Relaxed structures: HfSn3Se8

In HfSn3Se8, one Se atom in 16 (site 1 of 4) was replaced by P, S or Sb. All runs used one cell of 24 atoms, in which the atoms and the lattice relaxed.

HfSn3Se8 (P-1), relaxed in rVV10:
{"group": "P-1", "cell": {"a": 3.896, "b": 6.822, "c": 12.702, "alpha": 75.3, "beta": 81.32, "gamma": 89.98}, "sites": [["Hf", "1a", 0, 0, 0], ["Se", "2i", 0.0644, 0.3884, 0.8692], ["Se", "2i", 0.1846, 0.8527, 0.6328], ["Se", "2i", 0.3158, 0.645, 0.3669], ["Se", "2i", 0.4361, 0.0934, 0.1298], ["Sn", "1e", 0.5, 0.5, 0], ["Sn", "2i", 0.2498, 0.2486, 0.5004]]}

P substituting for Se (site 1 of 4) in HfSn3Se8 (P-1), 1 in 16, spin-polarized, relaxed in rVV10:
24
Lattice="-0.014 7.8265 -0.003 1.7815 3.9127 -6.6305 -10.6296 -1.9352 -6.1067" pbc="T T T"
Hf -8.84 6.002 -12.714
Hf -8.842 9.691 -12.718
Se -7.606 3.936 -11.381
Se -7.588 7.849 -11.364
Se -5.21 5.874 -9.565
Se -5.193 9.796 -9.58
Sn -9.627 3.934 -9.437
Sn -3.926 3.924 -8.061
Sn -3.943 7.836 -8.067
Se -8.594 1.855 -7.927
Se -8.607 6.019 -7.932
Se -2.691 1.963 -6.526
Se -2.663 5.885 -6.549
Se -6.081 3.939 -6.29
Se -6.086 7.819 -6.258
Se -0.316 3.924 -4.865
Se -0.322 7.812 -4.865
Sn -4.857 1.969 -4.745
Sn -4.816 5.881 -4.725
Se -3.56 0.048 -3.209
Se -3.574 3.893 -3.218
Sn 0.311 1.956 -3.051
Se -1.226 5.867 -1.474
P -1.336 1.953 -1.1

S substituting for Se (site 1 of 4) in HfSn3Se8 (P-1), 1 in 16, relaxed in rVV10:
24
Lattice="-0.0057 7.7638 -0.0005 1.765 3.881 -6.6009 -10.8796 -1.9324 -6.1776" pbc="T T T"
Se -7.773 7.774 -11.513
Se -7.949 3.89 -11.308
Sn -9.677 7.773 -9.645
Se -5.396 5.825 -9.523
Se -5.384 9.709 -9.541
Sn -4.109 3.887 -8.035
Sn -4.121 7.766 -8.027
Se -8.797 1.958 -7.924
Se -8.807 5.826 -7.922
Se -2.863 1.944 -6.506
Se -2.849 5.828 -6.488
Se -6.261 3.893 -6.256
Se -6.275 7.76 -6.241
Se -0.344 3.792 -4.812
Se -0.343 7.848 -4.815
Sn -5.022 1.944 -4.719
Sn -4.997 5.828 -4.713
Sn 0.746 5.821 -3.272
Se -3.733 0.024 -3.214
Se -3.742 3.868 -3.212
S -1.141 1.941 -1.353
Se -1.329 5.82 -1.402
Hf -0.084 0.115 -0.062
Hf -0.081 3.767 -0.065

Sb substituting for Se (site 1 of 4) in HfSn3Se8 (P-1), 1 in 16, relaxed in rVV10:
24
Lattice="-0.0083 8.0719 -0.0009 1.7809 4.0347 -6.6019 -10.96 -2.0066 -6.1704" pbc="T T T"
Se -7.882 4.063 -11.509
Se -7.824 8.064 -11.056
Se -5.286 6.03 -9.458
Se -5.428 10.123 -9.402
Se -8.98 1.95 -8.008
Se -8.911 6.129 -7.978
Sn -4.092 4.017 -7.935
Sn -4.117 8.102 -7.944
Se -2.801 2.033 -6.458
Se -2.798 6.044 -6.396
Se -6.318 3.948 -6.238
Se -6.328 8.157 -6.247
Hf -10.661 2.256 -6.025
Hf -10.617 5.844 -6.01
Se -0.2 4.162 -5.273
Se -0.249 7.939 -5.317
Sn -5.335 6.061 -4.784
Sn -4.984 2.015 -4.701
Sn 0.565 2.006 -3.402
Sn 0.909 6.059 -3.4
Se -3.584 0.058 -3.098
Se -3.581 3.98 -3.102
Sb -2.48 2.027 -1.568
Se -1.047 6.097 -1.367
